Crystal record: Be4Si4SbNAs6 (P1)

This crystal was modelled from Be2Si2PAs3 (C2) by replacing P by N, then replacing 50% of the N by Sb in an ordered pattern.

Method
The geometry is from r2SCAN (VASP, 520 eV cutoff). Single-point runs followed with G0W0@r2SCAN (VASP).

Computing times, on virtual CPUs of a shared Intel Xeon server
Method | k-points | One run
r2SCAN (VASP) | 4×4×4 | 6.2 min on 2 CPUs
r2SCAN+D3(BJ) (VASP) | 4×4×4 | 7.2 min on 2 CPUs
MS-PBEl (VASP) | 4×4×4 | 2.3 min on 4 CPUs
HSE06 (VASP) | 2×2×2 | 5.9 min on 4 CPUs
PBEsol0 (VASP) | 2×2×2 | 3.4 min on 4 CPUs
G0W0@r2SCAN (VASP) | 3×3×2 | 53 min on 16 CPUs
evGW@r2SCAN (VASP) | 2×2×2 | 26 min on 16 CPUs
One run is the wall time to compute the 16-atom cell from scratch, at fixed geometry with those k-points, plus any analysis of its bands, orbitals and charges, which differs between methods. Semilocal runs correct the energies, forces and stresses of HSE06 (VASP) for a coarse k-mesh, and a single run's time leaves them out.

The G0W0@r2SCAN gap is rough, as its basis and k-mesh aren't fully converged. Spin-orbit coupling is left out of the properties listed below, though the crystal holds Sb. Optical values are for the mean permittivity over polarisations, from direct transitions, broadened by 0.1 eV or more, and lack excitons, local fields and phonons. They have a k-mesh of their own (6×6×6), which can leave them a few per cent off. For G0W0@r2SCAN they come from the transitions of r2SCAN, all moved by the difference between the direct gaps, which can jump by a few tenths of an eV where that gap changes its k-point or its bands. The onset of absorption is not the band gap. In tests on known crystals, it was typically 23% too low in PBEsol and 8% too low in r2SCAN.

Structure
The crystal is triclinic, P1 (No. 1), with a = 6.366 Å, b = 6.395 Å, c = 7.476 Å, α = 90.2°, β = 90.1°, γ = 108.6°. Its sites are Be (0.768, 0.571, 0.629), (0.251, 0.965, 0.130), (0.237, 0.499, 0.401), (0.764, 0.984, 0.818); Si (0.760, 0.486, 0.131), (0.193, 0.984, 0.629), (0.239, 0.499, 0.867), (0.763, 0.983, 0.420); Sb (0.350, 0.350, 0.146); N (0.879, 0.886, 0.621); As (0.880, 0.874, 0.129), (0.377, 0.372, 0.622), (0.857, 0.370, 0.853), (0.364, 0.857, 0.387), (0.379, 0.880, 0.871), (0.877, 0.380, 0.405).

Stability
At 0 K, the machine-learned potential PET-OMat-S finds no imaginary vibration in a supercell of 64 atoms. Its r2SCAN energy of mixing from Be2Si2NAs3 and Be2Si2SbAs3 in the C2 structure is +74 meV/atom.

Properties
Property | r2SCAN | G0W0@r2SCAN
Band gap (eV) | 0.21 | 0.66
Formation energy (eV/atom) | −0.212 | n/a
Volume per atom (Å³) | 18.03 | n/a
Onset of strong absorption (10 per μm), in eV | 2.66 | 3.00

The r2SCAN gap is so narrow that the bands may be crossed or inverted. evGW@r2SCAN tends to overestimate gaps. The self-consistent evGW@r2SCAN in the program VASP gives a band gap of 0.65 eV. The hybrid PBEsol0 in the program VASP disagrees on the band gap, giving 1.23 eV.